Relaxed structures: Mg2PbF6

One point defect at a time was put into Mg2PbF6: F vacancy; Mg vacancy; Mg interstitial. The perfect cell has 27 atoms. Its lattice was held, and the atoms relaxed.

A neutral F vacancy in Mg2PbF6 (P-31m), 27-atom cell, spin-polarized, relaxed in r2SCAN (VASP):
26
Lattice="5.2525 0 -5.2109 2.6263 -4.5488 5.2109 -2.6263 -4.5488 -5.2109" pbc="T T T"
F 3.568 -6.202 -6.776
F 0.72 -4.549 -6.8
F 3.568 -2.896 -6.776
Pb 2.614 -4.549 -5.211
Pb -2.32 -4.549 -4.96
F 4.58 -4.549 -3.753
F 4.276 -7.374 -3.696
F 1.588 -6.279 -3.703
F 1.588 -2.819 -3.703
F 4.276 -1.724 -3.696
Mg 2.638 -7.586 -2.637
Mg 5.236 -6.037 -2.599
Mg 5.236 -3.061 -2.599
Mg 2.638 -1.511 -2.637
Mg 0.011 -6.197 -2.531
Mg 0.011 -2.901 -2.531
F 0.582 -4.549 -1.716
F 1.064 -7.395 -1.45
F 3.574 -6.231 -1.545
F 5.82 -4.549 -1.531
F 3.574 -2.867 -1.545
F 1.064 -1.702 -1.45
Pb 2.638 -4.549 -0.032
F 1.649 -6.223 1.537
F 4.494 -4.549 1.543
F 1.649 -2.875 1.537

A neutral F vacancy in Mg2PbF6 (P-31m), 27-atom cell, spin-polarized, relaxed in PBEsol (VASP):
26
Lattice="5.2784 0 -5.1754 2.6392 -4.5712 5.1754 -2.6392 -4.5712 -5.1754" pbc="T T T"
F 3.586 -6.229 -6.717
F 0.713 -4.571 -6.73
F 3.586 -2.914 -6.717
Pb 2.621 -4.571 -5.173
Pb -2.368 -4.571 -4.949
F 4.302 -7.427 -3.671
F 1.609 -6.297 -3.682
F 4.588 -4.571 -3.729
F 1.609 -2.845 -3.682
F 4.302 -1.716 -3.671
Mg 2.649 -7.623 -2.613
Mg 5.266 -6.069 -2.583
Mg 5.266 -3.073 -2.583
Mg 2.649 -1.519 -2.613
Mg 0.01 -6.212 -2.519
Mg 0.01 -2.931 -2.519
F 0.605 -4.571 -1.673
F 3.591 -6.25 -1.523
F 5.896 -4.571 -1.529
F 3.591 -2.893 -1.523
F 1.051 -7.446 -1.442
F 1.051 -1.697 -1.442
Pb 2.646 -4.571 -0.026
F 1.657 -6.267 1.502
F 4.52 -4.571 1.518
F 1.657 -2.875 1.502

A neutral Mg vacancy in Mg2PbF6 (P-31m), 27-atom cell, relaxed in r2SCAN (VASP):
{"group": "R32", "cell": {"a": 9.098, "c": 15.633}, "sites": [["F", "18f", 0.0912, 0.8786, 0.0984], ["F", "18f", 0.097, 0.8822, 0.7661], ["F", "18f", 0.0971, 0.5652, 0.0853], ["Mg", "6c", 0, 0, 0.1666], ["Mg", "9e", 0, 0.6783, 0.5], ["Pb", "9d", 0, 0.3401, 0]]}

A neutral Mg vacancy in Mg2PbF6 (P-31m), 27-atom cell, relaxed in PBEsol (VASP):
{"group": "R32", "cell": {"a": 9.142, "c": 15.526}, "sites": [["F", "18f", 0.0917, 0.8788, 0.0977], ["F", "18f", 0.0969, 0.5634, 0.0854], ["F", "18f", 0.0975, 0.8821, 0.7655], ["Mg", "6c", 0, 0, 0.1668], ["Mg", "9e", 0, 0.6787, 0.5], ["Pb", "9d", 0, 0.3398, 0]]}

A neutral Mg interstitial in Mg2PbF6 (P-31m), 27-atom cell, relaxed in r2SCAN (VASP):
28
Lattice="5.2525 0 -5.2109 2.6263 -4.5488 5.2109 -2.6263 -4.5488 -5.2109" pbc="T T T"
F 3.755 -6.308 -6.717
F 0.538 -4.451 -6.717
F 3.73 -2.636 -6.354
Mg 4.634 -1.072 -5.475
Pb 2.614 -4.57 -5.244
F 1.733 -6.097 -3.782
F 4.253 -1.731 -3.7
F 4.386 -7.29 -3.614
F 4.508 -4.54 -3.577
F -0.627 -4.396 -3.614
F 1.693 -2.915 -3.577
Mg 2.637 -7.659 -2.902
Mg -0.072 -6.095 -2.902
Mg 5.249 -3.03 -2.516
Mg 2.63 -1.518 -2.516
F 0.762 -7.778 -2.411
Mg 5.173 -5.987 -2.442
Mg 0.108 -3.062 -2.442
F 3.508 -6.349 -1.557
F 0.626 -4.685 -1.557
F 3.7 -2.69 -1.421
F 5.84 -4.571 -1.316
F 1 -1.776 -1.316
Pb 0.772 -7.761 -0.088
Pb 2.429 -4.89 0.047
F 4.829 -4.737 1.325
F 1.362 -2.735 1.325
F 1.766 -6.038 2.106

A neutral Mg interstitial in Mg2PbF6 (P-31m), 27-atom cell, relaxed in PBEsol (VASP):
28
Lattice="5.2784 0 -5.1754 2.6392 -4.5712 5.1754 -2.6392 -4.5712 -5.1754" pbc="T T T"
F 3.763 -6.324 -6.659
F 0.559 -4.474 -6.659
F 3.748 -2.65 -6.3
Mg 4.666 -1.061 -5.437
Pb 2.635 -4.578 -5.197
F 1.738 -6.133 -3.781
F 4.285 -1.721 -3.656
F 4.407 -7.328 -3.601
F 4.523 -4.56 -3.569
F -0.632 -4.418 -3.601
F 1.707 -2.934 -3.569
Mg 2.65 -7.7 -2.889
Mg -0.076 -6.126 -2.889
Mg 5.27 -3.046 -2.489
Mg 2.645 -1.53 -2.489
F 0.767 -7.814 -2.396
Mg 5.194 -6.013 -2.427
Mg 0.113 -3.08 -2.427
F 3.515 -6.374 -1.544
F 0.64 -4.714 -1.544
F 3.692 -2.748 -1.407
F 5.869 -4.589 -1.302
F 1.009 -1.783 -1.302
Pb 0.783 -7.787 -0.084
Pb 2.446 -4.906 0.046
F 4.834 -4.769 1.314
F 1.371 -2.77 1.314
F 1.776 -6.066 2.088
